Computed properties of BiTaS4 (P-6m2)

The starting structure is that of MoS2 (P6_3/mmc), with Mo replaced by equal parts of Bi and Ta in one ordered arrangement.

Structure relaxed by PBE+D3(BJ) in the program VASP.

Computing times, on virtual CPUs of a shared server
Method | k-points | One run
PBE+D3(BJ) (VASP) | 13×13×3 | 1.7 min on 1 CPU
LAK (VASP) | 13×13×3 | 4.6 min on 1 CPU
One run is the wall time to compute the 6-atom cell from scratch, at fixed geometry with those k-points, plus any analysis of its bands, orbitals and charges, which differs between methods.

The density of states is a broadened average over interpolated bands, and can be 20% or more from the value at the Fermi level itself. The formation energy's elemental references include the S8 molecule.

Property | PBE+D3(BJ)
Formation energy (eV/atom) | −0.475
Volume per atom (Å³) | 21.29
Density of states at E_F (states/eV per atom) | 0.74

It has no band gap in PBE+D3(BJ), and the states at the Fermi level are mainly S p and Ta d.

The crystal is hexagonal (P-6m2). Its primitive cell in fractional coordinates:
a, b, c = 3.458, 3.458, 12.332 Å; α, β, γ = 90°, 90°, 120°
S 0.6667 0.3333 0.3768
S 0.3333 0.6667 0.1496
S 0.6667 0.3333 0.6232
S 0.3333 0.6667 0.8504
Ta 0.3333 0.6667 0.5
Bi 0.6667 0.3333 0